Relaxed structures: Si3N4

In Si3N4, a fraction x of the Si atoms was replaced by Ge. Every composition used one cell of 14 atoms with 6 of these sites, and the atoms and the lattice relaxed.

Si2GeN4 (Fd-3m), relaxed in PBE (Quantum ESPRESSO):
{"group": "Fd-3m", "origin": 2, "cell": {"a": 7.954}, "sites": [["Ge", "8b", 0.125, 0.125, 0.625], ["N", "32e", 0.0117, 0.0117, 0.2383], ["Si", "16c", 0, 0, 0]]}
